Relaxed structures: NbSe2

One point defect at a time was put into NbSe2: Se vacancy; Se interstitial; O interstitial. The perfect cell has 24 atoms. Its lattice was held, and the atoms relaxed.

A neutral Se vacancy in NbSe2 (P63/mmc), 24-atom cell, relaxed in r2SCAN+D3(BJ) (VASP):
{"group": "P3m1", "cell": {"a": 6.922, "c": 12.571}, "sites": [["Nb", "1b", "1/3", "2/3", 0.2529], ["Nb", "1b", "1/3", "2/3", 0.7506], ["Nb", "3d", 0.3203, 0.1601, 0.751], ["Nb", "3d", 0.3747, 0.1874, 0.2534], ["Se", "1a", 0, 0, 0.3447], ["Se", "1c", "2/3", "1/3", 0.624], ["Se", "1c", "2/3", "1/3", 0.8785], ["Se", "3d", 0.001, 0.5005, 0.3901], ["Se", "3d", 0.0034, 0.5017, 0.1162], ["Se", "3d", 0.1675, 0.3349, 0.6176], ["Se", "3d", 0.1675, 0.3351, 0.8841]]}

A neutral Se vacancy in NbSe2 (P63/mmc), 24-atom cell, relaxed in PBE+D3(BJ) (VASP):
{"group": "P3m1", "cell": {"a": 6.851, "c": 12.179}, "sites": [["Nb", "1b", "1/3", "2/3", 0.2525], ["Nb", "1b", "1/3", "2/3", 0.7501], ["Nb", "3d", 0.3245, 0.1622, 0.7504], ["Nb", "3d", 0.3698, 0.1849, 0.2531], ["Se", "1a", 0, 0, 0.3563], ["Se", "1c", "2/3", "1/3", 0.6168], ["Se", "1c", "2/3", "1/3", 0.8844], ["Se", "3d", 0, 0.5, 0.395], ["Se", "3d", 0.0026, 0.5013, 0.1102], ["Se", "3d", 0.1669, 0.3338, 0.8891], ["Se", "3d", 0.167, 0.3339, 0.6114]]}

A neutral Se interstitial in NbSe2 (P63/mmc), 24-atom cell, relaxed in r2SCAN+D3(BJ) (VASP):
{"group": "P-3m1", "cell": {"a": 6.922, "c": 12.571}, "sites": [["Nb", "2c", 0, 0, 0.2407], ["Nb", "6i", 0.0183, 0.5091, 0.7595], ["Se", "1b", 0, 0, 0.5], ["Se", "2d", "1/3", "2/3", 0.6198], ["Se", "2d", "1/3", "2/3", 0.8967], ["Se", "6i", 0.1667, 0.3333, 0.1126], ["Se", "6i", 0.1738, 0.3475, 0.3696]]}

A neutral Se interstitial in NbSe2 (P63/mmc), 24-atom cell, relaxed in PBE+D3(BJ) (VASP):
{"group": "P-3m1", "cell": {"a": 6.851, "c": 12.179}, "sites": [["Nb", "2c", 0, 0, 0.2408], ["Nb", "6i", 0.0176, 0.5088, 0.7614], ["Se", "1b", 0, 0, 0.5], ["Se", "2d", "1/3", "2/3", 0.6153], ["Se", "2d", "1/3", "2/3", 0.9035], ["Se", "6i", 0.1661, 0.3321, 0.1062], ["Se", "6i", 0.1762, 0.3523, 0.3735]]}

A neutral O interstitial in NbSe2 (P63/mmc), 24-atom cell, relaxed in r2SCAN+D3(BJ) (VASP):
25
Lattice="6.9218 0 0 -3.4609 5.9945 0 0 0 12.5706" pbc="T T T"
Se 0 1.895 1.444
Se -1.747 4.93 1.448
Se 1.747 4.93 1.448
Se 3.461 1.916 1.515
Nb -1.652 2.963 3.103
Nb 1.652 2.963 3.103
Nb 0 5.838 3.115
Nb 3.461 5.917 3.132
Se 3.461 1.946 4.666
Se 0 1.909 4.806
Se -1.738 4.923 4.793
Se 1.738 4.923 4.793
Se 2.265 1.076 7.658
Se 4.657 1.076 7.658
Se 0 4.032 7.723
Se 3.461 4.092 7.856
O 0 1.664 9.027
Nb -1.655 2.99 9.441
Nb 1.655 2.99 9.441
Nb 0 5.778 9.623
Nb 3.461 5.844 9.651
Se 1.786 0.855 11.197
Se 5.136 0.855 11.197
Se 3.461 3.782 11.185
Se 0 3.834 11.252

A neutral O interstitial in NbSe2 (P63/mmc), 24-atom cell, relaxed in PBE+D3(BJ) (VASP):
25
Lattice="6.8507 0 0 -3.4254 5.9329 0 0 0 12.1786" pbc="T T T"
Se 0 1.882 1.335
Se -1.728 4.882 1.346
Se 1.728 4.882 1.346
Se 3.425 1.899 1.404
Nb -1.641 2.925 3.014
Nb 1.641 2.925 3.014
Nb 0 5.797 3.022
Nb 3.425 5.866 3.046
Se 3.425 1.935 4.582
Se 0 1.898 4.743
Se -1.712 4.874 4.716
Se 1.712 4.874 4.716
Se 2.196 1.044 7.361
Se 4.655 1.044 7.361
Se 0 4.002 7.418
Se 3.425 4.016 7.515
O 0 1.65 8.717
Nb -1.653 2.953 9.145
Nb 1.653 2.953 9.145
Nb 0 5.744 9.323
Nb 3.425 5.754 9.32
Se 1.751 0.851 10.912
Se 5.099 0.851 10.912
Se 3.425 3.752 10.901
Se 0 3.81 10.964
